Relaxed structures: Zr2PtSi2

In Zr2PtSi2, every Pt atom was replaced by Ru or Pd. Each began in the structure of Zr2PtSi2, and the atoms and the lattice relaxed within its symmetry.

Zr2PtSi2 (Immm), relaxed in LDA (Quantum ESPRESSO):
{"group": "Immm", "cell": {"a": 3.761, "b": 5.32, "c": 8.138}, "sites": [["Pt", "2b", 0, 0.5, 0.5], ["Si", "4g", 0, 0.2809, 0], ["Zr", "4i", 0, 0, 0.2952]]}

Zr2PtSi2 (Immm), relaxed in r2SCAN+SOC (our DFT code):
{"group": "Immm", "cell": {"a": 3.796, "b": 5.386, "c": 8.263}, "sites": [["Pt", "2b", 0, 0.5, 0.5], ["Si", "4g", 0, 0.2808, 0], ["Zr", "4i", 0, 0, 0.2955]]}

Zr2PtSi2 (Immm), relaxed in AM05 (SIESTA):
{"group": "Immm", "cell": {"a": 3.789, "b": 5.365, "c": 8.175}, "sites": [["Pt", "2b", 0, 0.5, 0.5], ["Si", "4g", 0, 0.2815, 0], ["Zr", "4i", 0, 0, 0.2951]]}

Zr2PdSi2 (Immm), relaxed in LDA (Quantum ESPRESSO):
{"group": "Immm", "cell": {"a": 3.763, "b": 5.33, "c": 8.128}, "sites": [["Pd", "2b", 0, 0.5, 0.5], ["Si", "4g", 0, 0.2803, 0], ["Zr", "4i", 0, 0, 0.2958]]}

Zr2PdSi2 (Immm), relaxed in r2SCAN+SOC (our DFT code):
{"group": "Immm", "cell": {"a": 3.81, "b": 5.405, "c": 8.248}, "sites": [["Pd", "2b", 0, 0.5, 0.5], ["Si", "4g", 0, 0.2805, 0], ["Zr", "4i", 0, 0, 0.2964]]}

Zr2PdSi2 (Immm), relaxed in AM05 (SIESTA):
{"group": "Immm", "cell": {"a": 3.794, "b": 5.374, "c": 8.162}, "sites": [["Pd", "2b", 0, 0.5, 0.5], ["Si", "4g", 0, 0.2807, 0], ["Zr", "4i", 0, 0, 0.2958]]}
